Trigonal Ru2Co3Ni5 from first principles

The starting structure is that of Co (P6_3/mmc), with 1/2 of the Co replaced by Ni and 1/5 of the Co replaced by Ru in one ordered arrangement.

How was it computed?
PBEsol: plane-wave DFT (our DFT code), gave the structure
PET-OMat-S: machine-learned potential, relaxed for itself

Computing times, on virtual CPUs of a shared AMD EPYC server
Method | k-points | One run
PBEsol (our DFT code) | 14×14×2 | 1.8 min on 4 CPUs
r2SCAN (VASP) | 14×14×2 | not given
HSE06 (our DFT code) | 13×13×2 | 1.9 min on 16 CPUs
PET-OMat-S | n/a | under 1 s on 1 CPU
One run is the wall time to compute the 10-atom cell from scratch, at fixed geometry with those k-points, plus any analysis of its bands, orbitals and charges, which differs between methods.

The density of states is a broadened average over interpolated bands, and can be 20% or more from the value at the Fermi level itself. Bulk Ru2Co3Ni5 was computed with parallel spins. At its relaxed geometry under PBEsol, one antiparallel start ends within 15 meV per magnetic atom, so the true order is left open. The k-mesh alone can make changes of about 3% in the density of states, so its trend here is hardly resolved.

Where are the atoms?
{"space_group": "P3m1 (No. 156)", "abc_angstrom": [2.537, 2.537, 20.046], "angles": [90, 90, 120], "sites": [["Co", "1b", 0.3333, 0.6667, 0.0503], ["Co", "1c", 0.6667, 0.3333, 0.3433], ["Co", "1b", 0.3333, 0.6667, 0.8555], ["Ni", "1c", 0.6667, 0.3333, 0.1471], ["Ni", "1b", 0.3333, 0.6667, 0.2463], ["Ni", "1c", 0.6667, 0.3333, 0.5495], ["Ni", "1c", 0.6667, 0.3333, 0.7572], ["Ni", "1c", 0.6667, 0.3333, 0.9529], ["Ru", "1b", 0.3333, 0.6667, 0.4444], ["Ru", "1b", 0.3333, 0.6667, 0.6535]]}

What is known of its stability?
At 0 K, PET-OMat-S finds no imaginary vibration at the zone centre. In PBEsol it is unstable against its elements.

What does the calculation predict?
Property | Method and value
Formation energy (eV/atom) | PBEsol gives 0.104, PET-OMat-S gives 0.098
Bulk modulus (GPa) | PET-OMat-S gives 213
Density of states within 0.4 eV of E_F (states/eV per atom) | PBEsol gives 1.27

The hybrid HSE06 in our DFT code disagrees on the density of states within 0.4 eV of E_F, giving 0.52 states/eV per atom.